Relaxed structures: C34H20F4O2

Hydrostatic pressure was applied to C34H20F4O2. The atoms and the lattice relaxed at each pressure.

C34H20F4O2 (P-1), relaxed in r2SCAN+D3(BJ):
{"group": "P-1", "cell": {"a": 6.026, "b": 9.177, "c": 11.515, "alpha": 66.55, "beta": 86.8, "gamma": 88.59}, "sites": [["C", "2i", 0.0198, 0.7215, 0.4008], ["C", "2i", 0.0266, 0.6365, 0.226], ["C", "2i", 0.0415, 0.1012, 0.1506], ["C", "2i", 0.0733, 0.1792, 0.2312], ["C", "2i", 0.081, 0.8436, 0.661], ["C", "2i", 0.1275, 0.7943, 0.4745], ["C", "2i", 0.1283, 0.7083, 0.2944], ["C", "2i", 0.1866, 0.4219, 0.7353], ["C", "2i", 0.1969, 0.1114, 0.0547], ["C", "2i", 0.1974, 0.3368, 0.5649], ["C", "2i", 0.2653, 0.2717, 0.2102], ["C", "2i", 0.2708, 0.9289, 0.6306], ["C", "2i", 0.3016, 0.4084, 0.633], ["C", "2i", 0.3176, 0.8796, 0.4409], ["C", "2i", 0.3853, 0.202, 0.0387], ["C", "2i", 0.4038, 0.9538, 0.5173], ["C", "2i", 0.422, 0.2837, 0.1137], ["F", "2i", 0.2851, 0.4956, 0.7993], ["F", "2i", 0.4611, 0.7908, 0.0537], ["H", "2i", 0.103, 0.9727, 0.8348], ["H", "2i", 0.1105, 0.6251, 0.1446], ["H", "2i", 0.1767, 0.048, 0.9946], ["H", "2i", 0.2853, 0.3248, 0.4848], ["H", "2i", 0.2948, 0.3323, 0.2713], ["H", "2i", 0.2949, 0.7532, 0.2643], ["H", "2i", 0.3186, 0.9817, 0.6938], ["H", "2i", 0.3986, 0.8958, 0.3507], ["H", "2i", 0.4287, 0.6468, 0.9017], ["H", "2i", 0.4689, 0.454, 0.6073], ["O", "2i", 0.0087, 0.772, 0.5856]]}

C34H20F4O2 (P-1), relaxed in rVV10:
{"group": "P-1", "cell": {"a": 6.033, "b": 9.185, "c": 11.544, "alpha": 113.39, "beta": 91.92, "gamma": 91.56}, "sites": [["C", "2i", 0.0185, 0.8794, 0.5999], ["C", "2i", 0.0259, 0.14, 0.7757], ["C", "2i", 0.0415, 0.7488, 0.8516], ["C", "2i", 0.0733, 0.5893, 0.7709], ["C", "2i", 0.0811, 0.4957, 0.3372], ["C", "2i", 0.1266, 0.7328, 0.5258], ["C", "2i", 0.1277, 0.9992, 0.7068], ["C", "2i", 0.1879, 0.8399, 0.263], ["C", "2i", 0.1983, 0.8353, 0.9471], ["C", "2i", 0.1997, 0.096, 0.4342], ["C", "2i", 0.266, 0.5176, 0.7922], ["C", "2i", 0.2716, 0.441, 0.3683], ["C", "2i", 0.3039, 0.9556, 0.3656], ["C", "2i", 0.3171, 0.6801, 0.5593], ["C", "2i", 0.3878, 0.7606, 0.9627], ["C", "2i", 0.4037, 0.5292, 0.4824], ["C", "2i", 0.4241, 0.6029, 0.8883], ["F", "2i", 0.2876, 0.7001, 0.1978], ["F", "2i", 0.4548, 0.1524, 0.9448], ["H", "2i", 0.1043, 0.1919, 0.1627], ["H", "2i", 0.1108, 0.2328, 0.8574], ["H", "2i", 0.1784, 0.9596, 0.0071], ["H", "2i", 0.2884, 0.188, 0.5147], ["H", "2i", 0.2952, 0.9841, 0.7367], ["H", "2i", 0.2952, 0.3951, 0.7315], ["H", "2i", 0.3207, 0.3246, 0.3047], ["H", "2i", 0.3989, 0.754, 0.6498], ["H", "2i", 0.4261, 0.4515, 0.0962], ["H", "2i", 0.472, 0.9352, 0.3912], ["O", "2i", 0.0071, 0.6438, 0.4136]]}

C34H20F4O2 (P-1), relaxed in HSE06+D3(BJ):
{"group": "P-1", "cell": {"a": 6.06, "b": 9.285, "c": 11.594, "alpha": 67.59, "beta": 86.45, "gamma": 89.25}, "sites": [["C", "2i", 0.0226, 0.7217, 0.4021], ["C", "2i", 0.0294, 0.6362, 0.2289], ["C", "2i", 0.0441, 0.0973, 0.1547], ["C", "2i", 0.0729, 0.1758, 0.2345], ["C", "2i", 0.082, 0.8465, 0.6585], ["C", "2i", 0.1294, 0.7955, 0.475], ["C", "2i", 0.131, 0.707, 0.2972], ["C", "2i", 0.1837, 0.4206, 0.7338], ["C", "2i", 0.1938, 0.3353, 0.5645], ["C", "2i", 0.1993, 0.1091, 0.0593], ["C", "2i", 0.2615, 0.2694, 0.2135], ["C", "2i", 0.2705, 0.931, 0.6292], ["C", "2i", 0.2978, 0.4064, 0.6322], ["C", "2i", 0.318, 0.88, 0.4412], ["C", "2i", 0.3848, 0.2012, 0.0428], ["C", "2i", 0.4046, 0.9548, 0.5169], ["C", "2i", 0.4181, 0.2829, 0.1177], ["F", "2i", 0.2821, 0.4921, 0.7979], ["F", "2i", 0.4623, 0.7901, 0.0484], ["H", "2i", 0.0981, 0.978, 0.8306], ["H", "2i", 0.1138, 0.6242, 0.1482], ["H", "2i", 0.1809, 0.0453, 0.9995], ["H", "2i", 0.282, 0.3226, 0.4851], ["H", "2i", 0.2884, 0.3307, 0.2741], ["H", "2i", 0.2981, 0.7505, 0.2679], ["H", "2i", 0.3173, 0.9841, 0.6921], ["H", "2i", 0.399, 0.8951, 0.3519], ["H", "2i", 0.4347, 0.6462, 0.8974], ["H", "2i", 0.4652, 0.4508, 0.6069], ["O", "2i", 0.0116, 0.7746, 0.5843]]}

C34H20F4O2 (P-1), at 1.5 GPa, relaxed in r2SCAN+D3(BJ):
{"group": "P-1", "cell": {"a": 5.9, "b": 8.922, "c": 10.982, "alpha": 111.75, "beta": 90.48, "gamma": 92.57}, "sites": [["C", "2i", 0.0125, 0.8799, 0.6007], ["C", "2i", 0.0184, 0.1422, 0.7778], ["C", "2i", 0.0395, 0.7484, 0.8568], ["C", "2i", 0.075, 0.5884, 0.7756], ["C", "2i", 0.0795, 0.4972, 0.3344], ["C", "2i", 0.1216, 0.0004, 0.7091], ["C", "2i", 0.1234, 0.7336, 0.5251], ["C", "2i", 0.1976, 0.8385, 0.2622], ["C", "2i", 0.199, 0.8379, 0.9514], ["C", "2i", 0.2079, 0.0968, 0.4343], ["C", "2i", 0.2708, 0.441, 0.3661], ["C", "2i", 0.2723, 0.5181, 0.7963], ["C", "2i", 0.3142, 0.9558, 0.3654], ["C", "2i", 0.3163, 0.6817, 0.5597], ["C", "2i", 0.3938, 0.7652, 0.9661], ["C", "2i", 0.4034, 0.5297, 0.4819], ["C", "2i", 0.4325, 0.6064, 0.8923], ["F", "2i", 0.2977, 0.6988, 0.1987], ["F", "2i", 0.4484, 0.1461, 0.9427], ["H", "2i", 0.1028, 0.2365, 0.8603], ["H", "2i", 0.1109, 0.1943, 0.1572], ["H", "2i", 0.1768, 0.9627, 0.0118], ["H", "2i", 0.2901, 0.9849, 0.7398], ["H", "2i", 0.2957, 0.1903, 0.5159], ["H", "2i", 0.3041, 0.3954, 0.7347], ["H", "2i", 0.3197, 0.3237, 0.3023], ["H", "2i", 0.3972, 0.7558, 0.6521], ["H", "2i", 0.4134, 0.4458, 0.0922], ["H", "2i", 0.4836, 0.9354, 0.3916], ["O", "2i", 0.0048, 0.6449, 0.4113]]}

C34H20F4O2 (P-1), at 1.5 GPa, relaxed in rVV10:
{"group": "P-1", "cell": {"a": 5.91, "b": 8.958, "c": 11.038, "alpha": 111.8, "beta": 90.39, "gamma": 92.56}, "sites": [["C", "2i", 0.0106, 0.8811, 0.6013], ["C", "2i", 0.0177, 0.144, 0.7791], ["C", "2i", 0.0392, 0.7493, 0.8583], ["C", "2i", 0.0744, 0.5884, 0.7776], ["C", "2i", 0.0799, 0.4973, 0.3326], ["C", "2i", 0.1207, 0.0016, 0.7099], ["C", "2i", 0.1219, 0.7346, 0.5254], ["C", "2i", 0.1987, 0.836, 0.2608], ["C", "2i", 0.1998, 0.8394, 0.9526], ["C", "2i", 0.2106, 0.0948, 0.4334], ["C", "2i", 0.2718, 0.5177, 0.7991], ["C", "2i", 0.2721, 0.4416, 0.3649], ["C", "2i", 0.3153, 0.6819, 0.5598], ["C", "2i", 0.3166, 0.953, 0.3641], ["C", "2i", 0.395, 0.7663, 0.9672], ["C", "2i", 0.4033, 0.5299, 0.4816], ["C", "2i", 0.4331, 0.6066, 0.8946], ["F", "2i", 0.2997, 0.6942, 0.1962], ["F", "2i", 0.4438, 0.1433, 0.9414], ["H", "2i", 0.1032, 0.2382, 0.8617], ["H", "2i", 0.1117, 0.1932, 0.1558], ["H", "2i", 0.1783, 0.9649, 0.0123], ["H", "2i", 0.2899, 0.9856, 0.7404], ["H", "2i", 0.2993, 0.1881, 0.5152], ["H", "2i", 0.3031, 0.394, 0.7383], ["H", "2i", 0.3229, 0.3244, 0.3005], ["H", "2i", 0.3967, 0.7558, 0.6525], ["H", "2i", 0.4127, 0.446, 0.0892], ["H", "2i", 0.4866, 0.9319, 0.39], ["O", "2i", 0.0027, 0.6457, 0.4106]]}

C34H20F4O2 (P-1), at 1.5 GPa, relaxed in HSE06+D3(BJ):
{"group": "P-1", "cell": {"a": 5.914, "b": 8.956, "c": 11.099, "alpha": 112.26, "beta": 91.04, "gamma": 92.16}, "sites": [["C", "2i", 0.0133, 0.8793, 0.5999], ["C", "2i", 0.0189, 0.1409, 0.7764], ["C", "2i", 0.0409, 0.7485, 0.8551], ["C", "2i", 0.0748, 0.5887, 0.7742], ["C", "2i", 0.0803, 0.4971, 0.3355], ["C", "2i", 0.1223, 0.9998, 0.7075], ["C", "2i", 0.124, 0.7323, 0.5246], ["C", "2i", 0.1969, 0.8396, 0.2629], ["C", "2i", 0.2002, 0.8369, 0.9498], ["C", "2i", 0.2064, 0.0977, 0.4347], ["C", "2i", 0.2703, 0.5178, 0.7949], ["C", "2i", 0.271, 0.4408, 0.3663], ["C", "2i", 0.3127, 0.9571, 0.3659], ["C", "2i", 0.3158, 0.6813, 0.5596], ["C", "2i", 0.3939, 0.7637, 0.9645], ["C", "2i", 0.4041, 0.5293, 0.4821], ["C", "2i", 0.4306, 0.6049, 0.8905], ["F", "2i", 0.2968, 0.7015, 0.1993], ["F", "2i", 0.4486, 0.149, 0.9454], ["H", "2i", 0.1035, 0.2351, 0.8587], ["H", "2i", 0.1084, 0.1933, 0.1589], ["H", "2i", 0.1787, 0.9619, 0.01], ["H", "2i", 0.2912, 0.9847, 0.738], ["H", "2i", 0.2945, 0.1913, 0.516], ["H", "2i", 0.3007, 0.3947, 0.7334], ["H", "2i", 0.3197, 0.3235, 0.3023], ["H", "2i", 0.3965, 0.7557, 0.6518], ["H", "2i", 0.4162, 0.4484, 0.0944], ["H", "2i", 0.4823, 0.9374, 0.3921], ["O", "2i", 0.0064, 0.644, 0.4119]]}

C34H20F4O2 (P-1), at 3 GPa, relaxed in r2SCAN+D3(BJ):
{"group": "P-1", "cell": {"a": 5.833, "b": 8.788, "c": 10.64, "alpha": 69.33, "beta": 89.65, "gamma": 87.07}, "sites": [["C", "2i", 0.0074, 0.1192, 0.6016], ["C", "2i", 0.014, 0.8549, 0.7792], ["C", "2i", 0.0385, 0.2511, 0.8608], ["C", "2i", 0.0764, 0.412, 0.7798], ["C", "2i", 0.0778, 0.5023, 0.3316], ["C", "2i", 0.1177, 0.998, 0.7106], ["C", "2i", 0.1202, 0.2655, 0.5249], ["C", "2i", 0.2003, 0.1594, 0.9544], ["C", "2i", 0.204, 0.1641, 0.2612], ["C", "2i", 0.215, 0.9036, 0.4336], ["C", "2i", 0.2704, 0.559, 0.3642], ["C", "2i", 0.2768, 0.4818, 0.8006], ["C", "2i", 0.3152, 0.3172, 0.56], ["C", "2i", 0.3223, 0.0456, 0.3644], ["C", "2i", 0.3988, 0.2312, 0.9684], ["C", "2i", 0.403, 0.4699, 0.4815], ["C", "2i", 0.4389, 0.3913, 0.896], ["F", "2i", 0.305, 0.305, 0.1984], ["F", "2i", 0.4415, 0.8593, 0.9408], ["H", "2i", 0.0993, 0.7594, 0.8617], ["H", "2i", 0.1152, 0.8048, 0.1531], ["H", "2i", 0.1768, 0.034, 0.0146], ["H", "2i", 0.2874, 0.0142, 0.7414], ["H", "2i", 0.303, 0.8091, 0.5156], ["H", "2i", 0.3099, 0.6052, 0.7388], ["H", "2i", 0.3202, 0.6771, 0.3001], ["H", "2i", 0.3964, 0.2428, 0.6538], ["H", "2i", 0.4043, 0.5577, 0.0879], ["H", "2i", 0.493, 0.0665, 0.3906], ["O", "2i", 0.001, 0.3543, 0.4096]]}

C34H20F4O2 (P-1), at 3 GPa, relaxed in rVV10:
{"group": "P-1", "cell": {"a": 5.845, "b": 8.834, "c": 10.708, "alpha": 69.22, "beta": 89.56, "gamma": 87.08}, "sites": [["C", "2i", 0.0058, 0.1182, 0.6021], ["C", "2i", 0.0137, 0.8534, 0.7802], ["C", "2i", 0.0382, 0.2502, 0.862], ["C", "2i", 0.0758, 0.4118, 0.7815], ["C", "2i", 0.0781, 0.5024, 0.3301], ["C", "2i", 0.117, 0.9971, 0.7112], ["C", "2i", 0.1188, 0.2647, 0.5252], ["C", "2i", 0.201, 0.158, 0.9554], ["C", "2i", 0.2047, 0.1662, 0.2602], ["C", "2i", 0.2174, 0.9054, 0.4328], ["C", "2i", 0.2715, 0.5587, 0.3632], ["C", "2i", 0.276, 0.4821, 0.8032], ["C", "2i", 0.3144, 0.3171, 0.56], ["C", "2i", 0.3242, 0.0482, 0.3633], ["C", "2i", 0.3997, 0.2304, 0.9693], ["C", "2i", 0.4029, 0.4698, 0.4812], ["C", "2i", 0.4392, 0.3911, 0.8981], ["F", "2i", 0.3066, 0.3092, 0.1963], ["F", "2i", 0.4375, 0.8616, 0.9396], ["H", "2i", 0.0999, 0.7581, 0.8628], ["H", "2i", 0.1158, 0.8061, 0.152], ["H", "2i", 0.1781, 0.032, 0.0151], ["H", "2i", 0.2874, 0.0138, 0.7418], ["H", "2i", 0.3063, 0.8112, 0.515], ["H", "2i", 0.3087, 0.6063, 0.7423], ["H", "2i", 0.3231, 0.6766, 0.2986], ["H", "2i", 0.3962, 0.2428, 0.6539], ["H", "2i", 0.4041, 0.5575, 0.0852], ["H", "2i", 0.4955, 0.0698, 0.3892], ["O", "2i", 0.001, 0.6462, 0.5909]]}

C34H20F4O2 (P-1), at 3 GPa, relaxed in HSE06+D3(BJ):
{"group": "P-1", "cell": {"a": 5.84, "b": 8.803, "c": 10.717, "alpha": 111.04, "beta": 90.09, "gamma": 92.66}, "sites": [["C", "2i", 0.0079, 0.8803, 0.6008], ["C", "2i", 0.0139, 0.1441, 0.778], ["C", "2i", 0.04, 0.7491, 0.8596], ["C", "2i", 0.0765, 0.5885, 0.7787], ["C", "2i", 0.0783, 0.4976, 0.3326], ["C", "2i", 0.1179, 0.0015, 0.7093], ["C", "2i", 0.1205, 0.7334, 0.5244], ["C", "2i", 0.2015, 0.8399, 0.9535], ["C", "2i", 0.204, 0.8368, 0.2619], ["C", "2i", 0.214, 0.0972, 0.4341], ["C", "2i", 0.2704, 0.4407, 0.3642], ["C", "2i", 0.2753, 0.5181, 0.7995], ["C", "2i", 0.3147, 0.6825, 0.56], ["C", "2i", 0.3214, 0.9556, 0.365], ["C", "2i", 0.3991, 0.7676, 0.9677], ["C", "2i", 0.4036, 0.5297, 0.4816], ["C", "2i", 0.4376, 0.6075, 0.8948], ["F", "2i", 0.3047, 0.6972, 0.1991], ["F", "2i", 0.4414, 0.1431, 0.9427], ["H", "2i", 0.0992, 0.2395, 0.8606], ["H", "2i", 0.1127, 0.194, 0.1545], ["H", "2i", 0.1785, 0.9654, 0.0137], ["H", "2i", 0.288, 0.9858, 0.74], ["H", "2i", 0.3023, 0.1919, 0.5159], ["H", "2i", 0.3072, 0.3943, 0.7379], ["H", "2i", 0.3202, 0.3226, 0.2998], ["H", "2i", 0.3958, 0.7572, 0.6536], ["H", "2i", 0.4064, 0.4445, 0.0895], ["H", "2i", 0.4925, 0.9354, 0.3912], ["O", "2i", 0.0023, 0.6447, 0.4101]]}

C34H20F4O2 (P-1), at 4.5 GPa, relaxed in r2SCAN+D3(BJ):
{"group": "P-1", "cell": {"a": 5.803, "b": 8.705, "c": 10.328, "alpha": 70.26, "beta": 89.21, "gamma": 87.18}, "sites": [["C", "2i", 0.0032, 0.1191, 0.602], ["C", "2i", 0.0105, 0.8531, 0.7792], ["C", "2i", 0.038, 0.2506, 0.8639], ["C", "2i", 0.0761, 0.5023, 0.3293], ["C", "2i", 0.0777, 0.4119, 0.7834], ["C", "2i", 0.1145, 0.9971, 0.7109], ["C", "2i", 0.1174, 0.2653, 0.5245], ["C", "2i", 0.2016, 0.1573, 0.9561], ["C", "2i", 0.2093, 0.1651, 0.2612], ["C", "2i", 0.2209, 0.9029, 0.4329], ["C", "2i", 0.2695, 0.5595, 0.3627], ["C", "2i", 0.2804, 0.4814, 0.8042], ["C", "2i", 0.3142, 0.3166, 0.5601], ["C", "2i", 0.3289, 0.0457, 0.3635], ["C", "2i", 0.4024, 0.4698, 0.481], ["C", "2i", 0.4029, 0.2285, 0.9694], ["C", "2i", 0.4441, 0.3894, 0.8985], ["F", "2i", 0.3112, 0.3069, 0.1993], ["F", "2i", 0.4364, 0.863, 0.9403], ["H", "2i", 0.0964, 0.7565, 0.8612], ["H", "2i", 0.1184, 0.8044, 0.1498], ["H", "2i", 0.177, 0.0315, 0.016], ["H", "2i", 0.2852, 0.0138, 0.7416], ["H", "2i", 0.309, 0.8075, 0.5149], ["H", "2i", 0.3143, 0.6054, 0.7426], ["H", "2i", 0.3197, 0.6783, 0.2988], ["H", "2i", 0.3954, 0.2422, 0.6552], ["H", "2i", 0.3972, 0.5606, 0.0847], ["H", "2i", 0.4993, 0.9332, 0.6105], ["O", "2i", 0.0021, 0.6458, 0.5921]]}

C34H20F4O2 (P-1), at 4.5 GPa, relaxed in rVV10:
{"group": "P-1", "cell": {"a": 5.791, "b": 8.768, "c": 10.451, "alpha": 69.91, "beta": 88.82, "gamma": 86.88}, "sites": [["C", "2i", 0.0028, 0.1176, 0.6028], ["C", "2i", 0.0117, 0.8516, 0.781], ["C", "2i", 0.0379, 0.25, 0.8642], ["C", "2i", 0.0767, 0.5022, 0.3285], ["C", "2i", 0.0768, 0.412, 0.7842], ["C", "2i", 0.115, 0.9964, 0.7122], ["C", "2i", 0.117, 0.264, 0.5251], ["C", "2i", 0.2025, 0.1566, 0.9566], ["C", "2i", 0.2082, 0.1678, 0.2596], ["C", "2i", 0.2218, 0.9058, 0.4322], ["C", "2i", 0.2707, 0.5591, 0.3622], ["C", "2i", 0.2788, 0.4823, 0.806], ["C", "2i", 0.3143, 0.3162, 0.5601], ["C", "2i", 0.3291, 0.0494, 0.3625], ["C", "2i", 0.4025, 0.4695, 0.4809], ["C", "2i", 0.4035, 0.2286, 0.97], ["C", "2i", 0.4436, 0.3901, 0.9001], ["F", "2i", 0.3106, 0.3116, 0.1963], ["F", "2i", 0.4325, 0.864, 0.9391], ["H", "2i", 0.0986, 0.7556, 0.8635], ["H", "2i", 0.1183, 0.8056, 0.1498], ["H", "2i", 0.1788, 0.0303, 0.0161], ["H", "2i", 0.2861, 0.014, 0.7429], ["H", "2i", 0.3106, 0.8111, 0.5148], ["H", "2i", 0.3119, 0.6071, 0.7452], ["H", "2i", 0.3223, 0.6778, 0.2978], ["H", "2i", 0.3966, 0.2416, 0.6549], ["H", "2i", 0.398, 0.5594, 0.0823], ["H", "2i", 0.4987, 0.9283, 0.6117], ["O", "2i", 0.0034, 0.6466, 0.592]]}

C34H20F4O2 (P-1), at 4.5 GPa, relaxed in HSE06+D3(BJ):
{"group": "P-1", "cell": {"a": 5.793, "b": 8.711, "c": 10.416, "alpha": 69.87, "beta": 89.43, "gamma": 87.18}, "sites": [["C", "2i", 0.0038, 0.1194, 0.6015], ["C", "2i", 0.0104, 0.8539, 0.7786], ["C", "2i", 0.0396, 0.2505, 0.8627], ["C", "2i", 0.0767, 0.5023, 0.3304], ["C", "2i", 0.0779, 0.4116, 0.7822], ["C", "2i", 0.1147, 0.9975, 0.7101], ["C", "2i", 0.1178, 0.2662, 0.5242], ["C", "2i", 0.2031, 0.1582, 0.9556], ["C", "2i", 0.2092, 0.1647, 0.2616], ["C", "2i", 0.2198, 0.9025, 0.4335], ["C", "2i", 0.2697, 0.5597, 0.3627], ["C", "2i", 0.2789, 0.4819, 0.8031], ["C", "2i", 0.3139, 0.3167, 0.5602], ["C", "2i", 0.3279, 0.045, 0.3642], ["C", "2i", 0.4031, 0.4701, 0.4812], ["C", "2i", 0.4034, 0.2299, 0.9692], ["C", "2i", 0.4428, 0.3908, 0.8976], ["F", "2i", 0.3106, 0.3052, 0.1996], ["F", "2i", 0.4357, 0.8605, 0.9416], ["H", "2i", 0.0965, 0.7575, 0.8609], ["H", "2i", 0.1157, 0.8054, 0.1513], ["H", "2i", 0.1791, 0.0322, 0.0156], ["H", "2i", 0.2858, 0.0138, 0.7409], ["H", "2i", 0.3082, 0.807, 0.5155], ["H", "2i", 0.3116, 0.6061, 0.7414], ["H", "2i", 0.32, 0.6784, 0.2983], ["H", "2i", 0.3952, 0.2419, 0.655], ["H", "2i", 0.3991, 0.5581, 0.0861], ["H", "2i", 0.5, 0.9344, 0.6096], ["O", "2i", 0.0007, 0.6451, 0.5915]]}

C34H20F4O2 (P-1), at 6 GPa, relaxed in HSE06+D3(BJ):
{"group": "P-1", "cell": {"a": 5.744, "b": 8.647, "c": 10.201, "alpha": 70.51, "beta": 88.76, "gamma": 86.94}, "sites": [["C", "2i", 0.0011, 0.119, 0.602], ["C", "2i", 0.0086, 0.8525, 0.7792], ["C", "2i", 0.0393, 0.2502, 0.8647], ["C", "2i", 0.0756, 0.5021, 0.3288], ["C", "2i", 0.0786, 0.4118, 0.7847], ["C", "2i", 0.1128, 0.997, 0.7111], ["C", "2i", 0.1161, 0.2658, 0.524], ["C", "2i", 0.2042, 0.1567, 0.9567], ["C", "2i", 0.2123, 0.166, 0.2614], ["C", "2i", 0.2238, 0.9026, 0.4331], ["C", "2i", 0.2692, 0.56, 0.3618], ["C", "2i", 0.281, 0.4821, 0.8057], ["C", "2i", 0.3137, 0.3161, 0.5603], ["C", "2i", 0.3322, 0.0458, 0.3638], ["C", "2i", 0.4028, 0.4699, 0.4809], ["C", "2i", 0.4064, 0.2282, 0.97], ["C", "2i", 0.4463, 0.3898, 0.8996], ["F", "2i", 0.3147, 0.3071, 0.2002], ["F", "2i", 0.4316, 0.8624, 0.9409], ["H", "2i", 0.0951, 0.7553, 0.8614], ["H", "2i", 0.1178, 0.8052, 0.1493], ["H", "2i", 0.1797, 0.0305, 0.0166], ["H", "2i", 0.2845, 0.014, 0.742], ["H", "2i", 0.312, 0.8066, 0.5155], ["H", "2i", 0.314, 0.6068, 0.7441], ["H", "2i", 0.3196, 0.6793, 0.2976], ["H", "2i", 0.3942, 0.5597, 0.0834], ["H", "2i", 0.3953, 0.2411, 0.6559], ["H", "2i", 0.495, 0.9329, 0.6099], ["O", "2i", 0.0029, 0.6454, 0.5925]]}
